Tetragonal MgPt5Al4 from first principles

This crystal was modelled from MgPd5Al4 (P4/mmm) by replacing Pd by Pt.

Method
VASP relaxed the cell in PBEsol, with PBE PAW potentials (Mg, Al, Pt), a 450 eV cutoff, Gaussian smearing of 0.1 eV. That geometry also served for the hybrid HSE12s (VASP). A copy was also relaxed with the hybrid HSE06 (VASP) and the machine-learned potential SevenNet-0.

Computing times, on virtual CPUs of a shared Intel Xeon server
Method | k-points | One run
PBEsol (VASP) | 11×11×2 | 1.7 min on 1 CPU
r2SCAN (VASP) | 11×11×2 | 4.5 min on 1 CPU
r2SCAN-L (VASP) | 11×11×2 | 3.4 min on 1 CPU
HSE12s (VASP) | 10×10×2 | 16 min on 16 CPUs
HSE06 (VASP) | 10×10×2 | 21 min on 16 CPUs
SevenNet-0 | n/a | under 1 s on 1 CPU
One run is the wall time to compute the 10-atom cell from scratch, at fixed geometry with those k-points, plus any analysis of its bands, orbitals and charges, which differs between methods. HSE12s (VASP) takes its exact exchange from every second k-point along each axis. HSE06 (VASP) takes its exact exchange from every second k-point along each axis.

HSE06 tends to make a metal's bands too wide and its moments too large, so a GGA is often nearer to measurement. HSE12s tends to make a metal's bands too wide and its moments too large, so a GGA is often nearer to measurement. HSE12s is a refit of the screened hybrid HSE06, with more exact exchange of half the range. The density of states is a broadened average over interpolated bands, and can be 20% or more from the value at the Fermi level itself.

Structure
The crystal is tetragonal (P4/mmm). Its primitive cell in fractional coordinates:
a, b, c = 2.977, 2.977, 16.453 Å; α, β, γ = 90°, 90°, 90°
Mg 0 0 0
Al 0 0 0.206
Al 0 0 0.794
Al 0 0 0.4018
Al 0 0 0.5982
Pt 0.5 0.5 0.5
Pt 0.5 0.5 0.1146
Pt 0.5 0.5 0.8854
Pt 0.5 0.5 0.3046
Pt 0.5 0.5 0.6954

Properties
Property | PBEsol | HSE06 | SevenNet-0 | HSE12s
Formation energy (eV/atom) | −0.949 | −1.112 | −0.985 | n/a
Volume per atom (Å³) | 14.58 | 14.70 | 15.10 | n/a
Density of states at E_F (states/eV per atom) | 0.38 | 0.26 | n/a | 0.30
Highest phonon at Γ (cm⁻¹) | 338 | n/a | 343 | n/a

It has no band gap in PBEsol, and the states at the Fermi level are mainly Pt d. It has none in HSE12s or HSE06 either. The force field EAM has no result, as it relaxes the parent to another structure.

Stability
At 0 K, PBEsol finds it unstable against strain.